AuAg7InSb (Pm)

AuAg7InSb was modelled from AuAg7InSn (Pm; itself made from Ag4In by substitution) by replacing Sn by Sb.

Structure relaxed by PBEsol in the program VASP. Relaxed separately: the machine-learned potential MACE-MPA-0.

Computing times, on virtual CPUs of a shared Intel Xeon server
Method | k-points | One run
PBEsol (VASP) | 7×11×3 | 5.2 min on 1 CPU
MACE-MPA-0 | n/a | under 1 s on 1 CPU
One run is the wall time to compute the 10-atom cell from scratch, at fixed geometry with those k-points, plus any analysis of its bands, orbitals and charges, which differs between methods.

An atom moved by 1.3 Å as the cell relaxed, so its bonds may not be those that it was built with. The cell's proportions changed by 32% as it relaxed. A machine-learned potential finds that this structure, once disturbed, distorts and gains at least 18 meV per atom. The density of states is a broadened average over interpolated bands, and can be 20% or more from the value at the Fermi level itself.

data_AuAg7InSb
_symmetry_space_group_name_H-M 'Pm'
_symmetry_Int_Tables_number 6
_cell_length_a 4.623
_cell_length_b 2.978
_cell_length_c 13.594
_cell_angle_alpha 90
_cell_angle_beta 90.82
_cell_angle_gamma 90
loop_
_atom_site_label
_atom_site_fract_x
_atom_site_fract_y
_atom_site_fract_z
Ag1 0.7838 0 0.1972
Ag2 0.2929 0 0.4404
Ag3 0.7984 0 0.5625
Ag4 0.3092 0 0.8013
Ag5 0.7897 0.5 0.3816
Ag6 0.3011 0.5 0.6196
Ag7 0.8063 0.5 0.7425
In1 0.3183 0.5 0.0607
Sb1 0.817 0 0.9332
Au1 0.2832 0.5 0.2611

Formation energy (eV/atom): PBEsol gives 0.031, MACE-MPA-0 gives 0.020
Volume per atom (Å³): PBEsol gives 18.72, MACE-MPA-0 gives 20.13
Density of states at E_F (states/eV per atom): PBEsol gives 0.30

It has no band gap in PBEsol.

At 0 K, MACE-MPA-0 finds a vibration that is very soft or unstable. Local-orbital vdW-DF-C09 in the program SIESTA relaxes the crystal into a higher symmetry, or very nearly so. In PBEsol it is unstable against its elements.